Tetragonal YMgAsO from first principles

This crystal was modelled from LaZnAsO (P4/nmm) by replacing La by Y, then replacing Zn by Mg.

VASP relaxed the cell in PBEsol, with PBE PAW potentials (O, Mg, As, Y_sv), a 520 eV cutoff, Gaussian smearing of 0.02 eV. A copy was also relaxed with the hybrid HSE06 (VASP), the machine-learned potential MACE-MPA-0 and r2SCAN (VASP).

Computing times, on virtual CPUs of a shared Intel Xeon server
Method | k-points | One run
PBEsol (VASP) | 7×7×3 | 65 s on 1 CPU
r2SCAN (VASP) | 7×7×3 | 3.6 min on 1 CPU
DSH (VASP) | 4×4×2 | 5.5 min on 4 CPUs
HSE06 (VASP) | 4×4×2 | 3 min on 16 CPUs
MACE-MPA-0 | n/a | under 1 s on 1 CPU
One run is the wall time to compute the 8-atom cell from scratch, at fixed geometry with those k-points, plus any analysis of its bands, orbitals and charges, which differs between methods. One run of DSH (VASP) leaves out the run for its permittivity. Semilocal runs correct the energies, forces and stresses of HSE06 (VASP) for a coarse k-mesh, and a single run's time leaves them out.

The HSE06 k-mesh is coarse, which can put its gap about 0.05 eV off.

Tetragonal, P4/nmm (No. 129, origin choice 1), with a = 4.034 Å, c = 8.829 Å
O 2b (0, 0, 1/2)
Mg 2a (0, 0, 0)
As 2c (0, 1/2, 0.191)
Y 2c (1/2, 0, 0.385)

Y has 4 O at 2.26 Å.

At 0 K, PBEsol finds no imaginary vibration at the zone centre.

Band gap (eV): PBEsol gives 1.04, HSE06 gives 1.74, r2SCAN gives 1.52
Formation energy (eV/atom): PBEsol gives −2.008, HSE06 gives −2.140, MACE-MPA-0 gives −1.989, r2SCAN gives −2.215
Volume per atom (Å³): PBEsol gives 17.96, HSE06 gives 18.29, MACE-MPA-0 gives 18.22, r2SCAN gives 18.37
Bulk modulus (GPa): PBEsol gives 75, MACE-MPA-0 gives 76, r2SCAN gives 76
Harmonic-mean electron mass (m_e): r2SCAN gives 1.037
Harmonic-mean hole mass (m_e): PBEsol gives 0.45, HSE06 gives 0.45, r2SCAN gives 0.48
Shear modulus (GPa): PBEsol gives 37, MACE-MPA-0 gives 32, r2SCAN gives 33
Debye temperature from elasticity (K): PBEsol gives 353, MACE-MPA-0 gives 333, r2SCAN gives 336

In PBEsol the gap is indirect; the valence edge is mainly As p. TASK in the program GPAW has no result, as it didn't converge within the allowed steps.